Orthorhombic Ag4Cu4Zn3Cd from first principles

Ag4Cu4Zn3Cd was derived from AgCuHg (Imma; itself made from MgCu2 by substitution) by replacing Hg by Cd, then replacing 75% of the Cd by Zn in an ordered pattern.

How was it computed?
We optimised the atoms and lattice with plane-wave PBEsol in GPAW, keeping the symmetry. For comparison we relaxed it with the machine-learned potential PET-OMAD-S.

Computing times, on virtual CPUs of a shared server
Method | k-points | One run
PBEsol (GPAW) | 7×6×5 | 2.3 min on 8 CPUs
PET-OMAD-S | n/a | 1 s on 1 CPU
One run is the wall time to compute the 12-atom cell from scratch, at fixed geometry with those k-points, plus any analysis of its bands, orbitals and charges, which differs between methods.

A machine-learned potential finds that this structure, once disturbed, distorts and gains at least 91 meV per atom. The density of states is a broadened average over interpolated bands, and can be 20% or more from the value at the Fermi level itself. The k-mesh alone can make changes of about 3% in the density of states, so its trend here is hardly resolved.

What does the calculation predict?
Property | PBEsol | PET-OMAD-S
Formation energy (eV/atom) | 0.144 | 0.135
Volume per atom (Å³) | 15.55 | 15.44
Density of states within 0.4 eV of E_F (states/eV per atom) | 0.34 | n/a

It has no band gap in PBEsol.

What is known of its stability?
At 0 K, PET-OMAD-S finds it unstable, with imaginary vibration at the zone centre (down to 66i cm⁻¹). In PBEsol it is unstable against its elements.

Where are the atoms?
data_Ag4Cu4Zn3Cd
_symmetry_space_group_name_H-M 'Pmm2'
_symmetry_Int_Tables_number 25
_cell_length_a 4.855
_cell_length_b 5.458
_cell_length_c 7.042
_cell_angle_alpha 90
_cell_angle_beta 90
_cell_angle_gamma 90
loop_
_atom_site_label
_atom_site_fract_x
_atom_site_fract_y
_atom_site_fract_z
Cu1 0.2507 0 0.9976
Cu2 0.2502 0.5 0.4976
Ag1 0 0.2527 0.752
Ag2 0.5 0.2536 0.2433
Zn1 0 0.5 0.1348
Zn2 0.5 0 0.659
Cd1 0 0 0.3746
Zn3 0.5 0.5 0.8506